Orthorhombic Sc2IrRu3As4 from first principles

This crystal was derived from ScRu2P2 (I4/mmm) by replacing P by As, then replacing 25% of the Ru by Ir in an ordered pattern.

Method
r2SCAN: meta-GGA DFT (VASP), gave the structure
PBEsol: plane-wave DFT (GPAW), relaxed for itself
SevenNet-0: machine-learned potential, relaxed for itself

Computing times, on virtual CPUs of a shared Intel Xeon server
Method | k-points | One run
r2SCAN (VASP) | 7×7×6 | not given
r2SCAN (GPAW) | 7×7×6 | 6.7 min on 8 CPUs
PBEsol (GPAW) | 7×7×6 | 6.1 min on 4 CPUs
M11-L (VASP) | 7×7×6 | not given
SevenNet-0 | n/a | under 1 s on 1 CPU
One run is the wall time to compute the 10-atom cell from scratch, at fixed geometry with those k-points, plus any analysis of its bands, orbitals and charges, which differs between methods.

A machine-learned potential finds that this structure, once disturbed, distorts and gains at least 28 meV per atom. The density of states is a broadened average over interpolated bands, and can be 20% or more from the value at the Fermi level itself.

Structure
The crystal is orthorhombic (C222). Its primitive cell in JSON:
{"lattice_angstrom": [[-2.052, -2.052, -4.968], [2.052, 2.052, -4.968], [4.1069, -4.1069, 0.0]], "species": ["As", "As", "As", "As", "Sc", "Sc", "Ir", "Ru", "Ru", "Ru"], "fractional": [[0.1181, 0.1271, 0.4958], [0.6271, 0.6181, 0.0042], [0.3729, 0.3819, 0.0042], [0.8819, 0.8729, 0.4958], [0.0, 0.0, 0.9985], [0.5, 0.5, 0.5015], [0.5, 0.0, 0.75], [0.0, 0.5, 0.25], [0.0, 0.5, 0.75], [0.5, 0.0, 0.25]]}

Properties
Formation energy (eV/atom): r2SCAN gives −0.606, PBEsol gives −0.533, SevenNet-0 gives −0.609
Volume per atom (Å³): r2SCAN gives 16.75, PBEsol gives 16.52, SevenNet-0 gives 17.06
Density of states within 0.4 eV of E_F (states/eV per atom): r2SCAN gives 0.42, PBEsol gives 0.46

It has no band gap in r2SCAN, and the states at the Fermi level are mainly Ru d and Sc d.

Stability
At 0 K, SevenNet-0 finds it unstable, with imaginary vibration at the zone centre (down to 72i cm⁻¹).